Computed properties of InGaB4N6 (Cm)

InGaB4N6 was built from InGaAl4N6 (Cm; itself made from AlN by substitution) by replacing Al by B.

Method
The DFT code relaxed the cell in r2SCAN, with the DFT code's soft PAW datasets, plane waves to 500 eV, Gaussian smearing of 0.02 eV. That geometry also served for the hybrid HSE06. A copy was also relaxed with PBEsol.

Computing times, on virtual CPUs of a shared AMD EPYC server
Method | k-points | One run
r2SCAN | 8×8×3 | 65 s on 1 CPU
PBEsol | 8×8×3 | 44 s on 1 CPU
HSE06 | 4×4×2 | 58 s on 1 CPU
HSEsol+SOC | 4×4×2 | 2.6 min on 2 CPUs
One run is the wall time to compute the 12-atom cell from scratch, at fixed geometry with those k-points, plus any analysis of its bands, orbitals and charges, which differs between methods.

An atom moved by 1.0 Å as the cell relaxed, so its bonds may not be those that it was built with. The cell's proportions changed by 69% as it relaxed. A machine-learned potential finds that this structure, once disturbed, distorts and gains at least 21 meV per atom.

Structure
Monoclinic, Cm (No. 8), with a = 12.220 Å, b = 2.644 Å, c = 9.438 Å, β = 129.8°
N 2a (0.1633, 0, 0.273), 2a (0.7329, 0, 0.811), 2a (0.5462, 0, 0.975), 2a (0.0541, 0, 0.521), 2a (0.8112, 0, 0.571), 2a (0.3903, 0, 0.232)
B 2a (0.6217, 0, 0.177), 2a (0.6115, 0, 0.613), 2a (0.9409, 0, 0.322), 2a (0.2638, 0, 0.477)
Ga 2a (0.8984, 0, 0.827)
In 2a (0.2057, 0, 0.962)

Stability
At 0 K, r2SCAN finds no imaginary vibration at the zone centre, though PBEsol finds it unstable against strain.

Properties
Method | Band gap (eV) | Formation energy (eV/atom) | Volume per atom (Å³) | Harmonic-mean electron mass (m_e)
r2SCAN | 0.90 | −0.669 | 9.77 | 0.438
HSE06 | 1.83 | n/a | n/a | n/a
PBEsol | 0.58 | −0.626 | 9.75 | 0.411

In r2SCAN the gap is indirect; the valence edge is mainly N p.